Relaxed structures: ZrO2

In ZrO2, every O atom was replaced by S or Se. Each began in the structure of ZrO2, and the atoms and the lattice relaxed within its symmetry.

ZrS2 (P42/nmc), unstable to distortion according to a learned potential, relaxed in LDA (ABINIT):
{"group": "P4_2/nmc", "origin": 2, "cell": {"a": 4.34, "c": 6.246}, "sites": [["S", "4d", 0.25, 0.25, 0.0437], ["Zr", "2b", 0.25, 0.75, 0.75]]}

ZrSe2 (P42/nmc), unstable to distortion according to a learned potential, relaxed in LDA (ABINIT):
{"group": "P4_2/nmc", "origin": 2, "cell": {"a": 4.559, "c": 6.56}, "sites": [["Se", "4d", 0.25, 0.25, 0.0424], ["Zr", "2b", 0.25, 0.75, 0.75]]}
